Relaxed structures: Cu3Al

In Cu3Al, every Cu atom was replaced by Mo or Ag. Each began in the structure of Cu3Al, and the atoms and the lattice relaxed within its symmetry.

Cu3Al (Fm-3m), relaxed in PBEsol (GPAW):
{"group": "Fm-3m", "cell": {"a": 5.786}, "sites": [["Al", "4a", 0, 0, 0], ["Cu", "4b", 0, 0, 0.5], ["Cu", "8c", 0.25, 0.25, 0.25]]}

Cu3Al (Fm-3m), relaxed in LAK (VASP):
{"group": "Fm-3m", "cell": {"a": 5.864}, "sites": [["Al", "4a", 0, 0, 0], ["Cu", "4b", 0, 0, 0.5], ["Cu", "8c", 0.25, 0.25, 0.25]]}

Mo3Al (Fm-3m), relaxed in PBE (VASP):
{"group": "Fm-3m", "cell": {"a": 6.284}, "sites": [["Al", "4a", 0, 0, 0], ["Mo", "4b", 0, 0, 0.5], ["Mo", "8c", 0.25, 0.25, 0.25]]}

Mo3Al (Fm-3m), relaxed in LAK (VASP):
{"group": "Fm-3m", "cell": {"a": 6.34}, "sites": [["Al", "4a", 0, 0, 0], ["Mo", "4b", 0, 0, 0.5], ["Mo", "8c", 0.25, 0.25, 0.25]]}

Mo3Al (Fm-3m), relaxed in AM05 (SIESTA):
{"group": "Fm-3m", "cell": {"a": 6.223}, "sites": [["Al", "4a", 0, 0, 0], ["Mo", "4b", 0, 0, 0.5], ["Mo", "8c", 0.25, 0.25, 0.25]]}

Ag3Al (Fm-3m), unstable to distortion according to a learned potential, relaxed in PBEsol (GPAW):
{"group": "Fm-3m", "cell": {"a": 6.388}, "sites": [["Ag", "4b", 0, 0, 0.5], ["Ag", "8c", 0.25, 0.25, 0.25], ["Al", "4a", 0, 0, 0]]}

Ag3Al (Fm-3m), unstable to distortion according to a learned potential, relaxed in PBE (VASP):
{"group": "Fm-3m", "cell": {"a": 6.502}, "sites": [["Ag", "4b", 0, 0, 0.5], ["Ag", "8c", 0.25, 0.25, 0.25], ["Al", "4a", 0, 0, 0]]}

Ag3Al (Fm-3m), unstable to distortion according to a learned potential, relaxed in LAK (VASP):
{"group": "Fm-3m", "cell": {"a": 6.629}, "sites": [["Ag", "4b", 0, 0, 0.5], ["Ag", "8c", 0.25, 0.25, 0.25], ["Al", "4a", 0, 0, 0]]}

Ag3Al (Fm-3m), unstable to distortion according to a learned potential, relaxed in AM05 (SIESTA):
{"group": "Fm-3m", "cell": {"a": 6.403}, "sites": [["Ag", "4b", 0, 0, 0.5], ["Ag", "8c", 0.25, 0.25, 0.25], ["Al", "4a", 0, 0, 0]]}

Mo3Al (Fm-3m), held on the lattice of Cu3Al, relaxed in PBEsol (GPAW):
{"group": "Fm-3m", "cell": {"a": 5.786}, "sites": [["Al", "4a", 0, 0, 0], ["Mo", "4b", 0, 0, 0.5], ["Mo", "8c", 0.25, 0.25, 0.25]]}

Mo3Al (Fm-3m), held on the lattice of Cu3Al, relaxed in PBE (VASP):
{"group": "Fm-3m", "cell": {"a": 5.861}, "sites": [["Al", "4a", 0, 0, 0], ["Mo", "4b", 0, 0, 0.5], ["Mo", "8c", 0.25, 0.25, 0.25]]}

Mo3Al (Fm-3m), held on the lattice of Cu3Al, relaxed in LAK (VASP):
{"group": "Fm-3m", "cell": {"a": 5.864}, "sites": [["Al", "4a", 0, 0, 0], ["Mo", "4b", 0, 0, 0.5], ["Mo", "8c", 0.25, 0.25, 0.25]]}

Mo3Al (Fm-3m), held on the lattice of Cu3Al, relaxed in AM05 (SIESTA):
{"group": "Fm-3m", "cell": {"a": 5.765}, "sites": [["Al", "4a", 0, 0, 0], ["Mo", "4b", 0, 0, 0.5], ["Mo", "8c", 0.25, 0.25, 0.25]]}
